Relaxed structures: Pb2Bi2S5

A second layer was laid on a sheet of Pb2Bi2S5, in different stackings. The atoms and the in-plane lattice relaxed, and the threefold axis kept the layers from sliding.

A sheet of Pb2Bi2S5, relaxed in r2SCAN+rVV10 (VASP):
9
Lattice="4.0827 0 0 -2.0413 3.5357 0 0 0 26.5726" pbc="T T F"
S 2.041 1.179 6.51
Bi 0 0 7.892
S 0 2.357 9.743
Pb 2.041 1.179 11.504
S 0 0 13.286
Pb 0 2.357 15.069
S 2.041 1.179 16.829
Bi 0 0 18.68
S 0 2.357 20.062

A sheet of Pb2Bi2S5, relaxed in rev-vdW-DF2 (VASP):
9
Lattice="4.0947 0 0 -2.0473 3.5461 0 0 0 26.5726" pbc="T T F"
S 2.047 1.182 6.48
Bi 0 0 7.879
S 0 2.364 9.734
Pb 2.047 1.182 11.498
S 0 0 13.286
Pb 0 2.364 15.074
S 2.047 1.182 16.839
Bi 0 0 18.694
S 0 2.364 20.092

A sheet of Pb2Bi2S5, two layers, parallel, S over Bi, relaxed in r2SCAN+rVV10 (VASP):
18
Lattice="4.0851 0 0 -2.0425 3.5378 0 0 0 43.2388" pbc="T T F"
S 2.043 1.179 6.623
Bi 0 0 8.004
S 0 2.359 9.854
Pb 2.043 1.179 11.615
S 0 0 13.397
Pb 0 2.359 15.18
S 2.043 1.179 16.941
Bi 0 0 18.791
S 0 2.359 20.167
S 0 0 23.072
Bi 0 2.359 24.448
S 2.043 1.179 26.298
Pb 0 0 28.059
S 0 2.359 29.842
Pb 2.043 1.179 31.624
S 0 0 33.384
Bi 0 2.359 35.235
S 2.043 1.179 36.615

A sheet of Pb2Bi2S5, two layers, parallel, S over Bi, relaxed in rev-vdW-DF2 (VASP):
18
Lattice="4.0978 0 0 -2.0489 3.5488 0 0 0 43.2388" pbc="T T F"
S 2.049 1.183 6.589
Bi 0 0 7.986
S 0 2.366 9.84
Pb 2.049 1.183 11.602
S 0 0 13.389
Pb 0 2.366 15.176
S 2.049 1.183 16.94
Bi 0 0 18.794
S 0 2.366 20.19
S 0 0 23.049
Bi 0 2.366 24.445
S 2.049 1.183 26.299
Pb 0 0 28.063
S 0 2.366 29.85
Pb 2.049 1.183 31.637
S 0 0 33.399
Bi 0 2.366 35.252
S 2.049 1.183 36.649

A sheet of Pb2Bi2S5, two layers, parallel, S over a deeper S, relaxed in r2SCAN+rVV10 (VASP):
18
Lattice="4.0881 0 0 -2.044 3.5404 0 0 0 43.2388" pbc="T T F"
S 2.044 1.18 6.736
Bi 0 0 8.114
S 0 2.36 9.963
Pb 2.044 1.18 11.721
S 0 0 13.5
Pb 0 2.36 15.279
S 2.044 1.18 17.036
Bi 0 0 18.88
S 0 2.36 20.259
S 2.044 1.18 22.98
Bi 0 0 24.359
S 0 2.36 26.203
Pb 2.044 1.18 27.96
S 0 0 29.739
Pb 0 2.36 31.518
S 2.044 1.18 33.276
Bi 0 0 35.125
S 0 2.36 36.503

A sheet of Pb2Bi2S5, two layers, parallel, S over a deeper S, relaxed in rev-vdW-DF2 (VASP):
18
Lattice="4.0996 0 0 -2.0498 3.5503 0 0 0 43.2388" pbc="T T F"
S 2.05 1.183 6.72
Bi 0 0 8.115
S 0 2.367 9.969
Pb 2.05 1.183 11.73
S 0 0 13.516
Pb 0 2.367 15.3
S 2.05 1.183 17.064
Bi 0 0 18.912
S 0 2.367 20.314
S 2.05 1.183 22.925
Bi 0 0 24.327
S 0 2.367 26.175
Pb 2.05 1.183 27.939
S 0 0 29.723
Pb 0 2.367 31.509
S 2.05 1.183 33.27
Bi 0 0 35.123
S 0 2.367 36.519

A sheet of Pb2Bi2S5, two layers, turned 180°, S over S, relaxed in r2SCAN+rVV10 (VASP):
18
Lattice="4.0808 0 0 -2.0404 3.534 0 0 0 43.9388" pbc="T T F"
S 2.04 1.178 6.555
Bi 0 0 7.939
S 0 2.356 9.791
Pb 2.04 1.178 11.553
S 0 0 13.337
Pb 0 2.356 15.122
S 2.04 1.178 16.884
Bi 0 0 18.735
S 0 2.356 20.119
S 0 2.356 23.82
Bi 0 0 25.204
S 2.04 1.178 27.055
Pb 0 2.356 28.817
S 0 0 30.601
Pb 2.04 1.178 32.386
S 0 2.356 34.148
Bi 0 0 36
S 2.04 1.178 37.384

A sheet of Pb2Bi2S5, two layers, turned 180°, S over S, relaxed in rev-vdW-DF2 (VASP):
18
Lattice="4.0925 0 0 -2.0463 3.5442 0 0 0 43.9388" pbc="T T F"
S 2.046 1.181 6.519
Bi 0 0 7.919
S 0 2.363 9.775
Pb 2.046 1.181 11.541
S 0 0 13.33
Pb 0 2.363 15.119
S 2.046 1.181 16.886
Bi 0 0 18.741
S 0 2.363 20.144
S 0 2.363 23.794
Bi 0 0 25.198
S 2.046 1.181 27.053
Pb 0 2.363 28.819
S 0 0 30.609
Pb 2.046 1.181 32.398
S 0 2.363 34.164
Bi 0 0 36.02
S 2.046 1.181 37.42

A sheet of Pb2Bi2S5, two layers, turned 180°, S over a deeper S, relaxed in r2SCAN+rVV10 (VASP):
18
Lattice="4.087 0 0 -2.0435 3.5395 0 0 0 43.2388" pbc="T T F"
S 2.044 1.18 6.704
Bi 0 0 8.084
S 0 2.36 9.933
Pb 2.044 1.18 11.692
S 0 0 13.473
Pb 0 2.36 15.254
S 2.044 1.18 17.012
Bi 0 0 18.86
S 0 2.36 20.238
S 2.044 1.18 23.005
Bi 0 2.36 24.38
S 0 0 26.227
Pb 2.044 1.18 27.985
S 0 2.36 29.765
Pb 0 0 31.546
S 2.044 1.18 33.304
Bi 0 2.36 35.154
S 0 0 36.534

A sheet of Pb2Bi2S5, two layers, turned 180°, S over a deeper S, relaxed in rev-vdW-DF2 (VASP):
18
Lattice="4.1006 0 0 -2.0503 3.5512 0 0 0 43.2388" pbc="T T F"
S 2.05 1.184 6.707
Bi 0 0 8.102
S 0 2.367 9.954
Pb 2.05 1.184 11.715
S 0 0 13.5
Pb 0 2.367 15.283
S 2.05 1.184 17.044
Bi 0 0 18.895
S 0 2.367 20.291
S 2.05 1.184 22.951
Bi 0 2.367 24.345
S 0 0 26.193
Pb 2.05 1.184 27.955
S 0 2.367 29.738
Pb 0 0 31.523
S 2.05 1.184 33.284
Bi 0 2.367 35.136
S 0 0 36.531
